Relaxed structures: Tl2FeGeTe4

Films of Tl2FeGeTe4 with (100) faces were cut to different thicknesses. Each has the bulk's composition, and bare surfaces. Indices refer to the conventional cell of the ordered crystal (I-42m). The in-plane lattice was held at the bulk's, and all atoms relaxed.

Tl2FeGeTe4 (I-42m), spin-polarized, relaxed in PBEsol (VASP):
{"group": "I-42m", "cell": {"a": 8.249, "c": 6.876}, "sites": [["Fe", "2b", 0, 0, 0.5], ["Ge", "2a", 0, 0, 0], ["Te", "8i", 0.1693, 0.1693, 0.7394], ["Tl", "4c", 0, 0.5, 0]]}

The (100) surface of Tl2FeGeTe4 (I-42m), 4.1 Å film, spin-polarized, relaxed in PBEsol (VASP):
8
Lattice="8.2491 0 0 0 6.8782 0 0 0 15.7921" pbc="T T F"
Te 2.683 1.657 6.557
Te 5.566 5.222 6.557
Tl 0 0 7.896
Fe 4.125 0 7.896
Tl 0 3.439 7.896
Ge 4.125 3.439 7.896
Te 5.566 1.657 9.235
Te 2.683 5.222 9.235

The (100) surface of Tl2FeGeTe4 (I-42m), 8.2 Å film, spin-polarized, relaxed in PBEsol (VASP):
16
Lattice="8.2491 0 0 0 6.8782 0 0 0 19.9065" pbc="T T F"
Te 2.723 1.643 6.501
Te 5.526 5.235 6.501
Fe 4.125 0 7.849
Ge 4.125 3.439 7.817
Tl 0 0 8.049
Tl 0 3.439 8.051
Te 5.52 1.668 9.265
Te 2.729 5.21 9.265
Te 1.395 1.771 10.641
Te 6.854 5.107 10.641
Tl 4.125 0 11.855
Tl 4.125 3.439 11.858
Ge 0 0 12.089
Fe 0 3.439 12.058
Te 6.848 1.796 13.406
Te 1.401 5.082 13.406

The (100) surface of Tl2FeGeTe4 (I-42m), 12.3 Å film, spin-polarized, relaxed in PBEsol (VASP):
24
Lattice="8.2491 0 0 0 6.8782 0 0 0 24.0209" pbc="T T F"
Te 2.735 1.655 6.509
Te 5.514 5.224 6.509
Fe 4.125 0 7.857
Ge 4.125 3.439 7.856
Tl 0 0 8.01
Tl 0 3.439 8.015
Te 5.529 1.654 9.272
Te 2.72 5.225 9.272
Te 1.397 1.789 10.61
Te 6.852 5.09 10.61
Ge 0 0 12.01
Tl 4.125 0 12.01
Fe 0 3.439 12.01
Tl 4.125 3.439 12.01
Te 6.852 1.789 13.411
Te 1.397 5.09 13.411
Te 2.72 1.654 14.748
Te 5.529 5.225 14.748
Tl 0 0 16.01
Tl 0 3.439 16.006
Fe 4.125 0 16.164
Ge 4.125 3.439 16.165
Te 5.514 1.655 17.512
Te 2.735 5.224 17.512
